Computed properties of W2TeO9 (Cmmm)

W2TeO9 was derived from W2MoO9 (Cmmm; itself made from WO3 by substitution) by replacing Mo by Te.

How was it computed?
PBE: plane-wave DFT, gave the structure
HSE06: hybrid DFT, at the PBE geometry
SevenNet-l3i5: machine-learned potential, relaxed for itself
r2SCAN: meta-GGA DFT, at the PBE geometry

Computing times, on virtual CPUs of a shared Intel Xeon (Granite Rapids) server
Method | k-points | One run
PBE | 5×5×8 | 1.8 min on 1 CPU
r2SCAN | 5×5×8 | 50 s on 1 CPU
HSE06 | 3×3×4 | 5.3 min on 1 CPU
SevenNet-l3i5 | n/a | under 1 s on 1 CPU
One run is the wall time to compute the 12-atom cell from scratch, at fixed geometry with those k-points, plus any analysis of its bands, orbitals and charges, which differs between methods.

A machine-learned potential finds that this structure, once disturbed, distorts and gains at least 13 meV per atom. Spin-orbit coupling is left out of the properties listed below, though the crystal holds Te and W.

Where are the atoms?
The crystal is orthorhombic (Cmmm). Its primitive cell in POSCAR format:
W2TeO9
1.0
3.7165 -6.387 0
3.7165 6.387 0
0 0 3.8255
O Te W
9 1 2
Direct
0.7848 0.2152 0
0.7921 0.583 0
0.2152 0.7848 0
0.583 0.7921 0
0.5 0 0.5
0.5 0.5 0.5
0 0.5 0.5
0.417 0.2079 0
0.2079 0.417 0
0.5 0.5 0
0 0.5 0
0.5 0 0

Te has 6 O at 1.91 to 1.93 Å; W has 6 O at 1.91 to 1.92 Å.

What does the calculation predict?
Property | Method and value
Band gap (eV) | PBE gives 0.65, HSE06 gives 1.73, r2SCAN gives 0.95
Formation energy (eV/atom) | PBE gives −1.657
Volume per atom (Å³) | PBE gives 15.13, SevenNet-l3i5 gives 15.45
Bulk modulus (GPa) | SevenNet-l3i5 gives 149

In PBE the gap is indirect; the valence edge is mainly O p; the conduction edge is mainly W d.

What is known of its stability?
At 0 K, SevenNet-l3i5 finds it unstable, with imaginary vibration at the zone centre (down to 86i cm⁻¹).